Orthorhombic K6O2ClBr from first principles

The starting structure is a calculated one, made by putting other elements into a structure from the Materials Project or the Crystallography Open Database and relaxing it with the learned potential PET-OMat.

Method
Structure relaxed by r2SCAN in the program VASP. Relaxed separately: the hybrid HSE06 (VASP) and PBEsol (VASP).

Computing times, on virtual CPUs of a shared Intel Xeon server
Method | k-points | One run
r2SCAN (VASP) | 4×4×5 | not given
r2SCAN (GPAW) | 4×4×5 | 4.1 min on 8 CPUs
PBEsol (VASP) | 4×4×5 | not given
LAK (VASP) | 4×4×5 | not given
TASK (VASP) | 4×4×5 | not given
HSE06 (VASP) | 3×3×4 | not given
DD-PBE0 (VASP) | 2×2×3 | not given
One run is the wall time to compute the 10-atom cell from scratch, at fixed geometry with those k-points, plus any analysis of its bands, orbitals and charges, which differs between methods. One run of DD-PBE0 (VASP) leaves out the run for its permittivity. Semilocal runs correct the energies, forces and stresses of HSE06 (VASP) for a coarse k-mesh, and a single run's time leaves them out.

The formation energy's elemental references include the Br2 molecule. The HSE06 k-mesh is coarse, which can put its gap about 0.05 eV off.

Structure
The crystal is orthorhombic (Cmmm). Its primitive cell in extended XYZ format, in Å:
10
Lattice="5.1072 -5.12 0 5.1072 5.12 0 0 0 5.2425" pbc="T T T"
O 2.554 2.56 2.621
O 2.554 -2.56 2.621
Cl 5.107 0 0
K 2.554 2.56 0
K 2.554 -2.56 0
K 3.068 0 2.621
K 7.146 0 2.621
K 5.107 -3.016 2.621
K 5.107 3.016 2.621
Br 0 0 0

K has 2 Br at 3.36 to 4.04, 2 Cl at 3.32 to 4.00 and 2 O at 2.59 to 2.62 Å.

Stability
At 0 K, the machine-learned potential MACE-MPA-0 finds it unstable, with imaginary vibration in a supercell of 80 atoms (down to 34i cm⁻¹).

Properties
Property | r2SCAN | HSE06 | PBEsol
Band gap (eV) | 1.46 | 2.24 | 1.05
Formation energy (eV/atom) | −1.565 | −1.402 | −1.415
Volume per atom (Å³) | 27.42 | 27.97 | 27.03
Harmonic-mean electron mass (m_e) | 0.409 | n/a | 0.373
Harmonic-mean hole mass (m_e) | 1.51 | n/a | 1.31

In r2SCAN the gap is direct; the valence edge is mainly O p. TASK in the program VASP disagrees on the band gap, giving 3.86 eV. The hybrid DD-PBE0 in the program VASP disagrees on the band gap, giving 3.74 eV.